BaAg3Sb2 (C2/m)

The starting structure is a calculated one from the Alexandria database (agm003426099).

Method
Our DFT code relaxed the cell in r2SCAN, with our DFT code's soft PAW datasets, plane waves to 500 eV, Gaussian smearing of 0.1 eV. That geometry also served for the hybrid HISS (our DFT code). A copy was also relaxed with PBEsol (our DFT code) and the machine-learned potential PET-OMAD-S.

Computing times, on virtual CPUs of a shared AMD EPYC server
Method | k-points | One run
r2SCAN (our DFT code) | 7×4×7 | 1.7 min on 2 CPUs
r2SCAN (VASP) | 7×4×7 | not given
PBEsol (our DFT code) | 7×4×7 | 2.2 min on 1 CPU
SCAN+rVV10 (VASP) | 7×4×7 | not given
r2SCAN+SOC (our DFT code) | 7×4×7 | 1.7 min on 6 CPUs
HSE06 (our DFT code) | 7×4×7 | 73 s on 16 CPUs
HISS (our DFT code) | 7×4×7 | 69 s on 16 CPUs
PET-OMAD-S | n/a | under 1 s on 1 CPU
One run is the wall time to compute the 12-atom cell from scratch, at fixed geometry with those k-points, plus any analysis of its bands, orbitals and charges, which differs between methods.

HISS tends to make a metal's bands too wide and its moments too large, so a GGA is often nearer to measurement. HISS is a doubly range-separated hybrid on PBE, with exact exchange only at middle range. The density of states is a broadened average over interpolated bands, and can be 20% or more from the value at the Fermi level itself.

Properties
Formation energy (eV/atom): r2SCAN gives −0.461, PBEsol gives −0.406, PET-OMAD-S gives −0.389
Volume per atom (Å³): r2SCAN gives 26.12, PBEsol gives 24.94, PET-OMAD-S gives 24.90
Bulk modulus (GPa): PBEsol gives 57, PET-OMAD-S gives 54
Density of states within 0.4 eV of E_F (states/eV per atom): r2SCAN gives 0.22, PBEsol gives 0.24, HISS gives 0.17
Shear modulus (GPa): PBEsol gives 20, PET-OMAD-S gives 17
Debye temperature from elasticity (K): PBEsol gives 183, PET-OMAD-S gives 171
Highest phonon at Γ (cm⁻¹): PBEsol gives 162, PET-OMAD-S gives 159

It has no band gap in r2SCAN. It has none in HSE06 or HISS either.

Stability
At 0 K, PBEsol finds no imaginary vibration at the zone centre.

Structure
Monoclinic, C2/m (No. 12), with a = 17.631 Å, b = 4.674 Å, c = 8.383 Å, β = 114.8°
Ag 4i (0.0420, 0, 0.388), 4i (0.3061, 0, 0.540), 4i (0.4099, 0, 0.351)
Sb 4i (0.1933, 0, 0.697), 4i (0.5225, 0, 0.192)
Ba 4i (0.1454, 0, 0.071)